ZrTi2Sn2Se10 (C2/m)

The starting structure is that of SnSe2 (P-3m1), with 2/5 of the Sn replaced by Ti and 1/5 of the Sn replaced by Zr in one ordered arrangement.

VASP relaxed the cell in r2SCAN+D3(BJ), with PBE PAW potentials (Ti_sv, Se, Zr_sv, Sn_d), a 450 eV cutoff, Gaussian smearing of 0.1 eV. A copy was also relaxed with rev-vdW-DF2 (VASP).

Computing times, on virtual CPUs of a shared Intel Xeon server
Method | k-points | One run
r2SCAN+D3(BJ) (VASP) | 9×9×2 | not given
r2SCAN+D3(BJ) (GPAW) | 9×9×2 | 15 min on 8 CPUs
rev-vdW-DF2 (VASP) | 9×9×2 | not given
One run is the wall time to compute the 15-atom cell from scratch, at fixed geometry with those k-points, plus any analysis of its bands, orbitals and charges, which differs between methods.

The density of states is a broadened average over interpolated bands, and can be 20% or more from the value at the Fermi level itself.

The crystal is monoclinic, C2/m (No. 12), with a = 13.846 Å, b = 3.712 Å, c = 14.376 Å, β = 92.0°. Its sites are Ti 4i (0.3957, 0, 0.1900); Se 4i (0.7687, 0, 0.2085), 4i (0.3624, 0, 0.0155), 4i (0.1630, 0, 0.4148), 4i (0.0259, 0, 0.1846), 4i (0.4358, 0, 0.3713); Zr 2a (0, 0, 0); Sn 4i (0.1988, 0, 0.6030).

Property | r2SCAN+D3(BJ) | rev-vdW-DF2
Band gap (eV) | 0.31 | 0.00
Formation energy (eV/atom) | −0.980 | −0.833
Volume per atom (Å³) | 24.61 | 24.43
Density of states within 0.4 eV of E_F (states/eV per atom) | n/a | 0.29

In r2SCAN+D3(BJ) the valence edge is mainly Se p.